Relaxed structures: Ba2TaSnO6

Biaxial strain was applied to Ba2TaSnO6 in the (001) plane. Positive strain is tensile. The atoms and the rest of the lattice relaxed, so that the only stress is the imposed one.

Ba2TaSnO6 (P4/mmm), +1.5% biaxial strain in the (001) plane, relaxed in PBEsol (doubtful: the k-mesh, or the interpolation on it, may be too coarse):
{"group": "P4/mmm", "cell": {"a": 4.165, "c": 16.391}, "sites": [["Ba", "1a", 0, 0, 0], ["Ba", "1b", 0, 0, 0.5], ["Ba", "2g", 0, 0, 0.2503], ["O", "1c", 0.5, 0.5, 0], ["O", "1d", 0.5, 0.5, 0.5], ["O", "2h", 0.5, 0.5, 0.2438], ["O", "4i", 0, 0.5, 0.1217], ["O", "4i", 0, 0.5, 0.3707], ["Sn", "2h", 0.5, 0.5, 0.3734], ["Ta", "2h", 0.5, 0.5, 0.1225]]}

Ba2TaSnO6 (P4/mmm), +3% biaxial strain in the (001) plane, relaxed in PBEsol:
{"group": "P4/mmm", "cell": {"a": 4.227, "c": 16.316}, "sites": [["Ba", "1a", 0, 0, 0], ["Ba", "1b", 0, 0, 0.5], ["Ba", "2g", 0, 0, 0.2515], ["O", "1c", 0.5, 0.5, 0], ["O", "1d", 0.5, 0.5, 0.5], ["O", "2h", 0.5, 0.5, 0.2427], ["O", "4i", 0, 0.5, 0.1211], ["O", "4i", 0, 0.5, 0.3696], ["Sn", "2h", 0.5, 0.5, 0.3732], ["Ta", "2h", 0.5, 0.5, 0.1226]]}

Ba2TaSnO6 (P4/mmm), +4.5% biaxial strain in the (001) plane, relaxed in PBEsol:
{"group": "P4/mmm", "cell": {"a": 4.288, "c": 16.286}, "sites": [["Ba", "1a", 0, 0, 0], ["Ba", "1b", 0, 0, 0.5], ["Ba", "2g", 0, 0, 0.2531], ["O", "1c", 0.5, 0.5, 0], ["O", "1d", 0.5, 0.5, 0.5], ["O", "2h", 0.5, 0.5, 0.2405], ["O", "4i", 0, 0.5, 0.1199], ["O", "4i", 0, 0.5, 0.3678], ["Sn", "2h", 0.5, 0.5, 0.3731], ["Ta", "2h", 0.5, 0.5, 0.1225]]}

Ba2TaSnO6 (P4/mmm), +4.5% biaxial strain in the (001) plane, other dimensions held, relaxed in PBEsol (doubtful: the k-mesh, or the interpolation on it, may be too coarse):
{"group": "P4/mmm", "cell": {"a": 4.288, "c": 16.521}, "sites": [["Ba", "1a", 0, 0, 0], ["Ba", "1b", 0, 0, 0.5], ["Ba", "2g", 0, 0, 0.2546], ["O", "1c", 0.5, 0.5, 0], ["O", "1d", 0.5, 0.5, 0.5], ["O", "2h", 0.5, 0.5, 0.2359], ["O", "4i", 0, 0.5, 0.1176], ["O", "4i", 0, 0.5, 0.366], ["Sn", "2h", 0.5, 0.5, 0.3738], ["Ta", "2h", 0.5, 0.5, 0.1217]]}
